Relaxed structures: KFeSe2

In KFeSe2, one Fe atom in 8 was replaced by Mg or Cd. All runs used one cell of 32 atoms, in which the atoms and the lattice relaxed.

Mg substituting for Fe in KFeSe2 (C2/c), 1 in 8, spin-polarized, relaxed in PBEsol (VASP):
32
Lattice="5.7102 5.6946 -5.1726 5.7102 -5.6946 -5.1726 -2.9586 0 -10.2206" pbc="T T T"
Fe 7.972 0.002 -19.409
Fe 6.914 -0.028 -16.91
Se 5.09 1.294 -16.192
Se 7.711 -1.337 -15.132
Se 3.999 4.37 -14.965
Mg 5.818 0.043 -14.139
K 2.242 1.547 -14.084
Se 3.924 -1.337 -13.146
Se 2.961 -4.417 -12.438
Se -0.65 1.329 -12.297
Se 6.545 1.294 -12.086
K 8.332 -1.551 -11.678
K 4.809 4.093 -11.591
K 1.116 -1.601 -11.514
Fe 4.721 -0.028 -11.368
Se 2.964 1.278 -10.668
Se 5.441 -1.294 -9.599
K 3.683 -4.148 -9.022
K 0.107 1.582 -8.966
K 7.297 1.603 -9.029
Fe 3.663 0.002 -8.869
Se 9.152 -1.294 -8.459
Se 5.553 4.413 -8.28
Se 1.926 -1.324 -8.14
Se 4.358 1.33 -7.131
K 6.262 -1.551 -6.379
Fe 2.615 0.007 -6.377
Se 4.525 -4.365 -5.753
Se 0.865 1.329 -5.636
Se 3.33 -1.282 -4.605
Fe 1.587 0.034 -3.856
Fe 0.558 0.007 -1.335

Cd substituting for Fe in KFeSe2 (C2/c), 1 in 8, spin-polarized, relaxed in PBEsol (VASP):
32
Lattice="5.722 5.6825 -5.1832 5.722 -5.6825 -5.1832 -2.9679 0 -10.2453" pbc="T T T"
Fe 7.976 0.013 -19.459
Fe 6.907 -0.038 -16.951
Se 5.065 1.303 -16.272
Se 7.756 -1.409 -15.224
Se 3.989 4.363 -14.999
Cd 5.827 0.023 -14.17
K 2.253 1.537 -14.106
Se 3.899 -1.409 -13.117
Se 2.944 -4.405 -12.455
Se -0.661 1.341 -12.324
Se 6.59 1.303 -12.069
K 8.352 -1.546 -11.72
K 4.85 4.106 -11.639
K 1.083 -1.576 -11.519
Fe 4.747 -0.038 -11.39
Se 2.989 1.277 -10.703
Se 5.456 -1.285 -9.605
K 3.679 -4.146 -9.051
K 0.105 1.573 -8.987
K 7.311 1.604 -9.048
Fe 3.678 0.013 -8.882
Se 9.166 -1.285 -8.491
Se 5.566 4.41 -8.304
Se 1.944 -1.319 -8.159
Se 4.369 1.338 -7.143
K 6.27 -1.546 -6.376
Fe 2.624 0.014 -6.388
Se 4.531 -4.345 -5.77
Se 0.872 1.341 -5.651
Se 3.334 -1.272 -4.609
Fe 1.589 0.048 -3.865
Fe 0.555 0.014 -1.341
